Relaxed structures: La3Mn4Sn4

In La3Mn4Sn4, a fraction x of the La atoms was replaced by Y. Every composition used one cell of 11 atoms with 3 of these sites, and the atoms and the lattice relaxed.

La3Mn4Sn4 (Immm), spin-polarized, not the ground state, relaxed in PBEsol:
{"group": "Immm", "cell": {"a": 4.648, "b": 7.223, "c": 15.094}, "sites": [["La", "2a", 0, 0, 0], ["La", "4j", 0, 0.5, 0.1305], ["Mn", "8l", 0, 0.3152, 0.3265], ["Sn", "4h", 0, 0.1997, 0.5], ["Sn", "4i", 0, 0, 0.2156]]}

LaY2Mn4Sn4 (Immm), spin-polarized, relaxed in PBEsol:
{"group": "Immm", "cell": {"a": 4.415, "b": 7.424, "c": 14.395}, "sites": [["La", "2a", 0, 0, 0], ["Mn", "8l", 0, 0.3118, 0.3196], ["Sn", "4h", 0, 0.1955, 0.5], ["Sn", "4i", 0, 0, 0.2217], ["Y", "4j", 0, 0.5, 0.1269]]}

Y3Mn4Sn4 (Immm), spin-polarized, relaxed in PBEsol:
{"group": "Immm", "cell": {"a": 4.398, "b": 7.241, "c": 14.281}, "sites": [["Mn", "8l", 0, 0.3115, 0.3202], ["Sn", "4h", 0, 0.2036, 0.5], ["Sn", "4i", 0, 0, 0.2173], ["Y", "2a", 0, 0, 0], ["Y", "4j", 0, 0.5, 0.1277]]}
